Relaxed structures: YInO3

In YInO3, one Y atom in 6 (site 2 of 2) was replaced by Gd or W. All runs used one cell of 30 atoms, in which the atoms and the lattice relaxed.

Gd substituting for Y (site 2 of 2) in YInO3 (P63cm), 1 in 6, spin-polarized, relaxed in PBEsol:
30
Lattice="6.2807 0 0 -3.1404 5.4393 0 0 0 12.2322" pbc="T T T"
Y 3.14 1.813 0.384
Gd 0 3.626 0.373
O 1.908 0.019 1.15
O 5.31 1.643 1.15
O 2.202 3.777 1.15
O 3.14 1.813 2.889
O 0 3.626 2.895
In 2.093 0.002 3.252
In 5.233 1.811 3.252
In 2.096 3.626 3.252
O 0 0 3.662
O 2.276 0.001 5.33
O 5.142 1.97 5.33
O 2.003 3.468 5.33
Y 0 0 6.059
Y 3.14 1.813 6.492
Y 0 3.626 6.492
O 0.958 1.666 7.254
O -2.177 3.777 7.254
O 1.219 5.436 7.254
O 3.14 1.813 8.979
O 0 3.626 9.004
In 4.188 0.003 9.354
In 1.05 1.811 9.354
In 4.184 3.625 9.354
O 0 0 9.758
O 4.016 0.023 11.434
O 1.152 1.95 11.434
O 4.253 3.467 11.434
Y 0 0 12.167

Gd substituting for Y (site 2 of 2) in YInO3 (P63cm), 1 in 6, spin-polarized, relaxed in r2SCAN:
30
Lattice="6.3004 0 0 -3.1502 5.4563 0 0 0 12.2811" pbc="T T T"
Y 3.15 1.819 0.38
Gd 0 3.638 0.373
O 1.915 0.021 1.163
O 5.325 1.648 1.163
O 2.211 3.787 1.163
O 3.15 1.819 2.926
O 0 3.638 2.926
In 2.099 0.003 3.262
In 5.249 1.816 3.262
In 2.103 3.638 3.262
O 0 0 3.658
O 2.281 0.001 5.341
O 5.16 1.975 5.341
O 2.011 3.481 5.341
Y 0 0 6.081
Y 3.15 1.819 6.513
Y 0 3.638 6.513
O 0.962 1.673 7.29
O -2.182 3.787 7.29
O 1.22 5.453 7.29
O 3.15 1.819 9.037
O 0 3.638 9.066
In 4.201 0.004 9.389
In 1.053 1.816 9.389
In 4.197 3.636 9.389
O 0 0 9.776
O 4.032 0.024 11.468
O 1.155 1.953 11.468
O 4.264 3.48 11.468
Y 0 0 12.213

W substituting for Y (site 2 of 2) in YInO3 (P63cm), 1 in 6, spin-polarized, relaxed in PBEsol:
30
Lattice="6.1804 0 0 -3.0902 5.3524 0 0 0 12.4663" pbc="T T T"
W 0 3.568 0.182
Y 3.09 1.784 0.38
O -0.798 1.868 1.076
O 1.871 3.728 1.076
O -1.074 5.109 1.076
O 3.09 1.784 2.71
In 2.089 0.004 3.316
In 5.132 1.807 3.316
In 2.049 3.541 3.316
O 0 3.568 3.368
O 0 0 3.551
O 2.204 0.072 5.43
O 5.016 1.873 5.43
O 2.05 3.408 5.43
Y 0 0 6.14
Y 0 3.568 6.512
Y 3.09 1.784 6.652
O 0.923 1.651 7.4
O -2.122 3.728 7.4
O 1.199 5.326 7.4
O 0 3.568 9.214
O 3.09 1.784 9.309
In 1.003 1.777 9.514
In -2.053 3.595 9.514
In 1.05 5.333 9.514
O 0 0 10.127
O 1.063 2.061 11.723
O -1.837 3.402 11.723
O 0.774 5.242 11.723
Y 0 0 12.446
